Mg4BiSbN6 (Cm)

Mg4BiSbN6 was modelled from Mg2SbN3 (Cmc21) by replacing 50% of the Sb by Bi in an ordered pattern.

Structure relaxed by r2SCAN in our DFT code. Also run on that structure: G0W0@r2SCAN (VASP). Relaxed separately: PBEsol (our DFT code).

Computing times, on virtual CPUs of a shared AMD EPYC server
Method | k-points | One run
r2SCAN (our DFT code) | 5×5×5 | 86 s on 1 CPU
PBEsol (our DFT code) | 5×5×5 | 54 s on 1 CPU
r2SCAN+D3(BJ) (our DFT code) | 5×5×5 | 48 s on 1 CPU
HLE17 (VASP) | 5×5×5 | not given
HSE06 (our DFT code) | 3×3×3 | 71 s on 1 CPU
DD-r2SCANH+SOC (our DFT code) | 3×3×3 | 4 min on 4 CPUs
G0W0@r2SCAN (VASP) | 3×3×3 | not given
evGW@r2SCAN (VASP) | 2×2×2 | not given
One run is the wall time to compute the 12-atom cell from scratch, at fixed geometry with those k-points, plus any analysis of its bands, orbitals and charges, which differs between methods. One run of DD-r2SCANH+SOC (our DFT code) leaves out the run for its permittivity.

The G0W0@r2SCAN gap is rough, as its basis and k-mesh aren't fully converged. Spin-orbit coupling is left out of the properties listed below, though the crystal holds Bi and Sb.

Monoclinic, Cm (No. 8), with a = 5.941 Å, b = 10.346 Å, c = 5.448 Å, β = 90.2°
N 2a (0.653, 0, 0.106), 2a (0.331, 0, 0.631), 4b (0.333, 0.3310, 0.616), 4b (0.174, 0.1596, 0.115)
Mg 4b (0.339, 0.3272, 0.000), 4b (0.164, 0.1690, 0.498)
Bi 2a (0.677, 0, 0.507)
Sb 2a (0.320, 0, 0.005)

Mg has 4 N at 2.06 to 2.18 Å; Bi has 4 N at 2.07 to 2.19 Å; Sb has 4 N at 1.96 to 2.05 Å.

Property | r2SCAN | G0W0@r2SCAN | PBEsol
Band gap (eV) | 1.30 | 2.15 | 0.88
Formation energy (eV/atom) | −0.365 | n/a | −0.290
Volume per atom (Å³) | 13.95 | n/a | 13.97
Mean static permittivity | 10.0 | n/a | n/a
Bulk modulus (GPa) | n/a | n/a | 113
Harmonic-mean electron mass (m_e) | 0.223 | n/a | 0.172

In r2SCAN the gap is direct; the valence edge is mainly N p; the conduction edge is mainly N p and N s. In VASP, PBEsol gives a formation energy of −0.334 eV/atom (while in our DFT code it gives −0.290 eV/atom). evGW@r2SCAN tends to overestimate gaps. The self-consistent evGW@r2SCAN in the program VASP gives a band gap of 2.37 eV.

At 0 K, r2SCAN finds no imaginary vibration at the zone centre.